Relaxed structures: CaPbTe2

Biaxial strain was applied to CaPbTe2 in the (001) plane. Positive strain is tensile. The atoms and the rest of the lattice relaxed, so that the only stress is the imposed one.

CaPbTe2 (P4/mmm), +0.8% biaxial strain in the (001) plane, relaxed in PBE (VASP):
{"group": "P4/mmm", "cell": {"a": 4.63, "c": 6.476}, "sites": [["Ca", "1b", 0, 0, 0.5], ["Pb", "1c", 0.5, 0.5, 0], ["Te", "1a", 0, 0, 0], ["Te", "1d", 0.5, 0.5, 0.5]]}

CaPbTe2 (P4/mmm), +1.6% biaxial strain in the (001) plane, relaxed in PBE (VASP):
{"group": "P4/mmm", "cell": {"a": 4.667, "c": 6.464}, "sites": [["Ca", "1b", 0, 0, 0.5], ["Pb", "1c", 0.5, 0.5, 0], ["Te", "1a", 0, 0, 0], ["Te", "1d", 0.5, 0.5, 0.5]]}

CaPbTe2 (P4/mmm), +2.4% biaxial strain in the (001) plane, relaxed in PBE (VASP):
{"group": "P4/mmm", "cell": {"a": 4.704, "c": 6.452}, "sites": [["Ca", "1b", 0, 0, 0.5], ["Pb", "1c", 0.5, 0.5, 0], ["Te", "1a", 0, 0, 0], ["Te", "1d", 0.5, 0.5, 0.5]]}

CaPbTe2 (P4/mmm), +2.4% biaxial strain in the (001) plane, other dimensions held, relaxed in PBE (VASP):
{"group": "P4/mmm", "cell": {"a": 4.704, "c": 6.488}, "sites": [["Ca", "1b", 0, 0, 0.5], ["Pb", "1c", 0.5, 0.5, 0], ["Te", "1a", 0, 0, 0], ["Te", "1d", 0.5, 0.5, 0.5]]}
